Computed properties of TaNb5AsSb5 (Imm2)

This crystal was derived from TaNb5AsP5 (Imm2; itself made from NbP by substitution) by replacing P by Sb.

The geometry is from r2SCAN (500 eV cutoff) under symmetry constraints. Single-point runs followed with the hybrid HSE06. Values from PBEsol and the machine-learned potential MACE-MPA-0 follow a separate relaxation.

Computing times, on virtual CPUs of a shared AMD EPYC server
Method | k-points | One run
r2SCAN | 9×9×9 | 2.1 min on 4 CPUs
PBEsol | 9×9×9 | 2.1 min on 2 CPUs
HISS | 5×5×5 | 49 s on 8 CPUs
HSE06 | 9×9×9 | 2.3 min on 16 CPUs
MACE-MPA-0 | n/a | under 1 s on 1 CPU
One run is the wall time to compute the 12-atom cell from scratch, at fixed geometry with those k-points, plus any analysis of its bands, orbitals and charges, which differs between methods.

HSE06 tends to make a metal's bands too wide and its moments too large, so a GGA is often nearer to measurement. The density of states is a broadened average over interpolated bands, and can be 20% or more from the value at the Fermi level itself.

The crystal is orthorhombic (Imm2). Its primitive cell in extended XYZ format, in Å:
12
Lattice="0 -3.6875 0 -3.651 0 0 1.8255 -1.8437 -18.4357" pbc="T T T"
Sb 0 -3.687 -0.946
Sb 0 -1.844 -4.078
Sb -1.826 -1.844 -7.207
Sb -1.826 -3.687 -10.341
Sb 0 -1.844 -16.266
As 0 -3.687 -13.301
Nb 0 -3.687 -6.174
Nb -1.826 -3.687 -3.049
Nb -1.826 -1.844 -12.465
Nb 0 -1.844 -9.313
Nb -1.826 -3.687 -15.212
Ta 0 -3.687 -18.355

At 0 K, MACE-MPA-0 finds no imaginary vibration in a supercell of 48 atoms.

Method | Formation energy (eV/atom) | Volume per atom (Å³) | Bulk modulus (GPa) | Density of states within 0.4 eV of E_F (states/eV per atom)
r2SCAN | −0.267 | 20.68 | n/a | 0.34
HSE06 | n/a | n/a | n/a | 0.26
PBEsol | −0.258 | 20.13 | n/a | 0.35
MACE-MPA-0 | −0.172 | 20.83 | 152 | n/a

It has no band gap in r2SCAN, and the states at the Fermi level are mainly Nb d. It has none in HSE06 either.